Relaxed structures: Ni4Sn3Si

Biaxial strain was applied to Ni4Sn3Si in the (010) plane. Positive strain is tensile. Indices refer to the conventional cell of the ordered crystal (Pm). The atoms and the rest of the lattice relaxed, so that the only stress is the imposed one.

Ni4Sn3Si (Pm), relaxed in PBEsol (VASP):
{"group": "Pm", "cell": {"a": 5.822, "b": 3.584, "c": 5.837, "beta": 90.3}, "sites": [["Ni", "1a", 0.0098, 0, 0.844], ["Ni", "1a", 0.4787, 0, 0.6961], ["Ni", "1b", 0.0493, 0.5, 0.1724], ["Ni", "1b", 0.4763, 0.5, 0.2934], ["Si", "1a", 0.3118, 0, 0.0895], ["Sn", "1a", 0.7955, 0, 0.393], ["Sn", "1b", 0.1836, 0.5, 0.5992], ["Sn", "1b", 0.6952, 0.5, 0.9123]]}

Ni4Sn3Si (Pm), -1.5% biaxial strain in the (010) plane, relaxed in r2SCAN (VASP):
{"group": "Pm", "cell": {"a": 5.658, "b": 3.684, "c": 5.915, "beta": 90.08}, "sites": [["Ni", "1a", 0.0424, 0, 0.8223], ["Ni", "1a", 0.4796, 0, 0.715], ["Ni", "1b", 0.0115, 0.5, 0.1622], ["Ni", "1b", 0.4798, 0.5, 0.2932], ["Si", "1b", 0.3079, 0.5, 0.9089], ["Sn", "1a", 0.1881, 0, 0.4015], ["Sn", "1a", 0.697, 0, 0.0914], ["Sn", "1b", 0.7939, 0.5, 0.6056]]}

Ni4Sn3Si (Pm), -1.5% biaxial strain in the (010) plane, relaxed in PBEsol (VASP):
{"group": "Pm", "cell": {"a": 5.734, "b": 3.663, "c": 5.75, "beta": 90.29}, "sites": [["Ni", "1a", 0.0063, 0, 0.8441], ["Ni", "1a", 0.4779, 0, 0.6953], ["Ni", "1b", 0.0491, 0.5, 0.1716], ["Ni", "1b", 0.4798, 0.5, 0.2952], ["Si", "1a", 0.3127, 0, 0.094], ["Sn", "1a", 0.7987, 0, 0.3882], ["Sn", "1b", 0.1831, 0.5, 0.6052], ["Sn", "1b", 0.6923, 0.5, 0.9066]]}

Ni4Sn3Si (Pm), +1.5% biaxial strain in the (010) plane, relaxed in r2SCAN (VASP):
{"group": "Pm", "cell": {"a": 5.83, "b": 3.532, "c": 6.095, "beta": 90.08}, "sites": [["Ni", "1a", 0.0447, 0, 0.8224], ["Ni", "1a", 0.4721, 0, 0.7188], ["Ni", "1b", 0.019, 0.5, 0.1608], ["Ni", "1b", 0.4795, 0.5, 0.2903], ["Si", "1b", 0.3074, 0.5, 0.9164], ["Sn", "1a", 0.1882, 0, 0.4119], ["Sn", "1a", 0.7022, 0, 0.0813], ["Sn", "1b", 0.7869, 0.5, 0.5981]]}

Ni4Sn3Si (Pm), +1.5% biaxial strain in the (010) plane, relaxed in PBEsol (VASP):
{"group": "Pm", "cell": {"a": 5.909, "b": 3.505, "c": 5.925, "beta": 90.29}, "sites": [["Ni", "1a", 0.0129, 0, 0.8443], ["Ni", "1a", 0.4795, 0, 0.6971], ["Ni", "1b", 0.0495, 0.5, 0.1734], ["Ni", "1b", 0.4731, 0.5, 0.2916], ["Si", "1a", 0.3109, 0, 0.0852], ["Sn", "1a", 0.7925, 0, 0.3971], ["Sn", "1b", 0.184, 0.5, 0.5937], ["Sn", "1b", 0.6976, 0.5, 0.9175]]}

Ni4Sn3Si (Pm), +3% biaxial strain in the (010) plane, relaxed in r2SCAN (VASP):
{"group": "Pm", "cell": {"a": 5.916, "b": 3.453, "c": 6.185, "beta": 90.08}, "sites": [["Ni", "1a", 0.046, 0, 0.8226], ["Ni", "1a", 0.469, 0, 0.7197], ["Ni", "1b", 0.0221, 0.5, 0.1598], ["Ni", "1b", 0.4796, 0.5, 0.2894], ["Si", "1b", 0.3075, 0.5, 0.9202], ["Sn", "1a", 0.1877, 0, 0.4166], ["Sn", "1a", 0.7039, 0, 0.0764], ["Sn", "1b", 0.7842, 0.5, 0.5954]]}

Ni4Sn3Si (Pm), +3% biaxial strain in the (010) plane, relaxed in PBEsol (VASP):
{"group": "Pm", "cell": {"a": 5.996, "b": 3.426, "c": 6.013, "beta": 90.29}, "sites": [["Ni", "1a", 0.0156, 0, 0.8444], ["Ni", "1a", 0.4803, 0, 0.6984], ["Ni", "1b", 0.0496, 0.5, 0.1742], ["Ni", "1b", 0.4705, 0.5, 0.2901], ["Si", "1a", 0.3101, 0, 0.0809], ["Sn", "1a", 0.7899, 0, 0.401], ["Sn", "1b", 0.1844, 0.5, 0.5887], ["Sn", "1b", 0.6996, 0.5, 0.9224]]}

Ni4Sn3Si (Pm), +3% biaxial strain in the (010) plane, other dimensions held, relaxed in r2SCAN (VASP):
{"group": "Pm", "cell": {"a": 5.916, "b": 3.61, "c": 6.185, "beta": 90.08}, "sites": [["Ni", "1a", 0.0448, 0, 0.8208], ["Ni", "1a", 0.4687, 0, 0.7274], ["Ni", "1b", 0.0229, 0.5, 0.1638], ["Ni", "1b", 0.478, 0.5, 0.2798], ["Si", "1b", 0.3032, 0.5, 0.9159], ["Sn", "1a", 0.1932, 0, 0.4128], ["Sn", "1a", 0.7078, 0, 0.0826], ["Sn", "1b", 0.7814, 0.5, 0.5969]]}

Ni4Sn3Si (Pm), +3% biaxial strain in the (010) plane, other dimensions held, relaxed in PBEsol (VASP):
{"group": "Pm", "cell": {"a": 5.996, "b": 3.584, "c": 6.013, "beta": 90.29}, "sites": [["Ni", "1a", 0.0169, 0, 0.8423], ["Ni", "1a", 0.4784, 0, 0.7051], ["Ni", "1b", 0.05, 0.5, 0.1736], ["Ni", "1b", 0.4697, 0.5, 0.285], ["Si", "1a", 0.3076, 0, 0.0862], ["Sn", "1a", 0.7881, 0, 0.3976], ["Sn", "1b", 0.1873, 0.5, 0.5933], ["Sn", "1b", 0.7018, 0.5, 0.9168]]}
